Relaxed structures: Si3N4

One point defect at a time was put into Si3N4: N vacancy (site 2 of 2); Si vacancy. The perfect cell has 28 atoms. Its lattice was held, and the atoms relaxed.

A neutral N vacancy (site 2 of 2) in Si3N4 (P63/m), 28-atom cell, relaxed in LDA (VASP):
27
Lattice="0 0 5.7956 7.5903 0 0 -3.7951 6.5734 0" pbc="T T T"
Si 5.17 1.137 0.727
Si 2.216 1.535 0.73
N -1.018 2.155 0.722
N 3.818 2.211 0.738
Si 4.087 3.94 0.735
N 2.452 4.609 0.748
N -1.454 6.371 0.748
N 5.186 0.188 2.173
N 1.382 2.001 2.173
Si -0.215 2.649 2.173
N -0.078 4.364 2.173
Si 1.545 5.035 2.173
Si -1.553 5.322 2.173
Si 5.17 1.137 3.62
Si 2.216 1.535 3.616
N -1.018 2.155 3.624
N 3.818 2.211 3.609
Si 4.087 3.94 3.611
N 2.452 4.609 3.599
N -1.454 6.371 3.599
N 5.182 0.192 5.071
N 1.389 1.999 5.071
Si -0.208 2.679 5.071
N 0.022 4.392 5.071
N 4.853 4.406 5.071
Si 1.625 5.042 5.071
Si -1.364 5.439 5.071
